Tetragonal FeCoTe2 from first principles

The starting structure is that of FeSe (P4/nmm), with half of the Fe replaced by Co and Se replaced by Te in one ordered arrangement.

Method
rev-vdW-DF2: plane-wave DFT (VASP), gave the structure

Computing times, on virtual CPUs of a shared server
Method | k-points | One run
rev-vdW-DF2 (VASP) | 9×9×6 | not given
r2SCAN (GPAW) | 9×9×6 | 3.7 min on 2 CPUs
One run is the wall time to compute the 4-atom cell from scratch, at fixed geometry with those k-points, plus any analysis of its bands, orbitals and charges, which differs between methods.

The density of states is a broadened average over interpolated bands, and can be 20% or more from the value at the Fermi level itself. The properties listed below are for a state with no moment on Co or Fe. The Fermi velocity is from interpolated bands, which at times puts it 10 to 20% too low.

Properties
Property | rev-vdW-DF2
Formation energy (eV/atom) | −0.046
Volume per atom (Å³) | 21.33
Bulk modulus (GPa) | 39
Density of states at E_F (states/eV per atom) | 0.69
Shear modulus (GPa) | 26
Highest phonon at Γ (cm⁻¹) | 290
Mean Fermi velocity (10⁵ m/s) | 2.8

It has no band gap in rev-vdW-DF2, and the states at the Fermi level are mainly Fe d and Co d. Local-orbital LDA in the program SIESTA disagrees on the formation energy, giving 0.075 eV/atom.

Stability
At 0 K, rev-vdW-DF2 finds no imaginary vibration at the zone centre.

Structure
data_FeCoTe2
_symmetry_space_group_name_H-M 'P-4m2'
_symmetry_Int_Tables_number 115
_cell_length_a 3.785
_cell_length_b 3.785
_cell_length_c 5.956
_cell_angle_alpha 90
_cell_angle_beta 90
_cell_angle_gamma 90
loop_
_atom_site_label
_atom_site_fract_x
_atom_site_fract_y
_atom_site_fract_z
Fe1 0.5 0.5 0
Co1 0 0 0
Te1 0.5 0 0.2654